Relaxed structures: TaNbO5

Biaxial strain was applied to TaNbO5 in the (001) plane. Positive strain is tensile. Indices refer to the conventional cell of the ordered crystal (Pm). The atoms and the rest of the lattice relaxed, so that the only stress is the imposed one.

TaNbO5 (Pm), +3% biaxial strain in the (001) plane, relaxed in PBEsol (VASP):
{"group": "Pm", "cell": {"a": 3.956, "b": 3.972, "c": 6.691, "beta": 107.13}, "sites": [["Nb", "1a", 0.6468, 0, 0.7932], ["O", "1a", 0.184, 0, 0.8674], ["O", "1a", 0.5003, 0, 0.5009], ["O", "1a", 0.818, 0, 0.1365], ["O", "1b", 0.3496, 0.5, 0.2003], ["O", "1b", 0.6518, 0.5, 0.8023], ["Ta", "1a", 0.3494, 0, 0.1995]]}

TaNbO5 (Pm), +3% biaxial strain in the (001) plane, other dimensions held, relaxed in PBEsol (VASP):
{"group": "Pm", "cell": {"a": 3.956, "b": 3.972, "c": 6.789, "beta": 106.45}, "sites": [["Nb", "1a", 0.6449, 0, 0.7902], ["O", "1a", 0.1882, 0, 0.8708], ["O", "1a", 0.4989, 0, 0.501], ["O", "1a", 0.8156, 0, 0.1342], ["O", "1b", 0.3483, 0.5, 0.203], ["O", "1b", 0.6556, 0.5, 0.7999], ["Ta", "1a", 0.3486, 0, 0.2008]]}
